Relaxed structures: ScAuSn

A uniaxial stress strained ScAuSn along [001]. Positive strain is tensile. The atoms and the rest of the lattice relaxed, so that the only stress is the imposed one.

ScAuSn (F-43m), -1% uniaxial strain along [001], relaxed in r2SCAN (VASP):
{"group": "I-4m2", "cell": {"a": 4.591, "c": 6.406}, "sites": [["Au", "2c", 0, 0.5, 0.25], ["Sc", "2a", 0, 0, 0], ["Sn", "2b", 0, 0, 0.5]]}

ScAuSn (F-43m), -1% uniaxial strain along [001], relaxed in PBEsol (Quantum ESPRESSO):
{"group": "I-4m2", "cell": {"a": 4.551, "c": 6.35}, "sites": [["Au", "2c", 0, 0.5, 0.25], ["Sc", "2a", 0, 0, 0], ["Sn", "2b", 0, 0, 0.5]]}

ScAuSn (F-43m), -2% uniaxial strain along [001], relaxed in r2SCAN (VASP):
{"group": "I-4m2", "cell": {"a": 4.606, "c": 6.341}, "sites": [["Au", "2c", 0, 0.5, 0.25], ["Sc", "2a", 0, 0, 0], ["Sn", "2b", 0, 0, 0.5]]}

ScAuSn (F-43m), -2% uniaxial strain along [001], relaxed in PBEsol (Quantum ESPRESSO):
{"group": "I-4m2", "cell": {"a": 4.567, "c": 6.286}, "sites": [["Au", "2d", 0, 0.5, 0.75], ["Sc", "2a", 0, 0, 0], ["Sn", "2b", 0, 0, 0.5]]}

ScAuSn (F-43m), -3% uniaxial strain along [001], relaxed in r2SCAN (VASP):
{"group": "I-4m2", "cell": {"a": 4.623, "c": 6.276}, "sites": [["Au", "2d", 0, 0.5, 0.75], ["Sc", "2a", 0, 0, 0], ["Sn", "2b", 0, 0, 0.5]]}

ScAuSn (F-43m), -3% uniaxial strain along [001], relaxed in PBEsol (Quantum ESPRESSO):
{"group": "I-4m2", "cell": {"a": 4.583, "c": 6.222}, "sites": [["Au", "2c", 0, 0.5, 0.25], ["Sc", "2a", 0, 0, 0], ["Sn", "2b", 0, 0, 0.5]]}

ScAuSn (F-43m), -3% uniaxial strain along [001], other dimensions held, relaxed in r2SCAN (VASP):
{"group": "I-4m2", "cell": {"a": 4.575, "c": 6.276}, "sites": [["Au", "2d", 0, 0.5, 0.75], ["Sc", "2a", 0, 0, 0], ["Sn", "2b", 0, 0, 0.5]]}

ScAuSn (F-43m), -3% uniaxial strain along [001], other dimensions held, relaxed in PBEsol (Quantum ESPRESSO):
{"group": "I-4m2", "cell": {"a": 4.536, "c": 6.222}, "sites": [["Au", "2d", 0, 0.5, 0.75], ["Sc", "2a", 0, 0, 0], ["Sn", "2b", 0, 0, 0.5]]}
